Crystal record: SnZn4S5 (R3m)

This crystal was derived from CdZn4S5 (R3m; itself made from ZnS by substitution) by replacing Cd by Sn.

Method
We optimised the atoms and lattice with plane-wave PBE in VASP, keeping the symmetry. We then ran r2SCAN (VASP) on the result. For comparison we relaxed it with the machine-learned potential PET-OMat-S.

Computing times, on virtual CPUs of a shared server
Method | k-points | One run
PBE (VASP) | 7×7×7 | 5.3 min on 1 CPU
r2SCAN (VASP) | 7×7×7 | 14 min on 8 CPUs
PET-OMat-S | n/a | under 1 s on 1 CPU
One run is the wall time to compute the 10-atom cell from scratch, at fixed geometry with those k-points, plus any analysis of its bands, orbitals and charges, which differs between methods.

An atom moved by 1.0 Å as the cell relaxed, so its bonds may not be those that it was built with. The formation energy's elemental references include the S8 molecule. In PBE, the valence edge lies off the points of symmetry and was only roughly located, which at times puts the hole mass 10% or more off.

Properties
Band gap (eV): PBE gives 1.45, r2SCAN gives 1.75
Formation energy (eV/atom): PBE gives −0.694, PET-OMat-S gives −0.711
Volume per atom (Å³): PBE gives 21.47, PET-OMat-S gives 21.46
Bulk modulus (GPa): PET-OMat-S gives 61
Harmonic-mean electron mass (m_e): PBE gives 0.186, r2SCAN gives 0.579
Harmonic-mean hole mass (m_e): PBE gives 1.01, r2SCAN gives 0.93

In PBE the gap is indirect; the valence edge is mainly S p; the conduction edge is mainly S s, Zn s and Sn p.

Stability
At 0 K, PET-OMat-S finds no imaginary vibration in a supercell of 40 atoms.

Structure
{"space_group": "R3m (No. 160, hexagonal axes)", "abc_angstrom": [3.878, 3.878, 49.46], "angles": [90, 90, 120], "sites": [["S", "3a", 0, 0, 0.4991], ["S", "3a", 0, 0, 0.229], ["S", "3a", 0, 0, 0.9589], ["S", "3a", 0, 0, 0.3557], ["S", "3a", 0, 0, 0.7536], ["Zn", "3a", 0, 0, 0.5472], ["Zn", "3a", 0, 0, 0.277], ["Zn", "3a", 0, 0, 0.0071], ["Zn", "3a", 0, 0, 0.4037], ["Sn", "3a", 0, 0, 0.1354]]}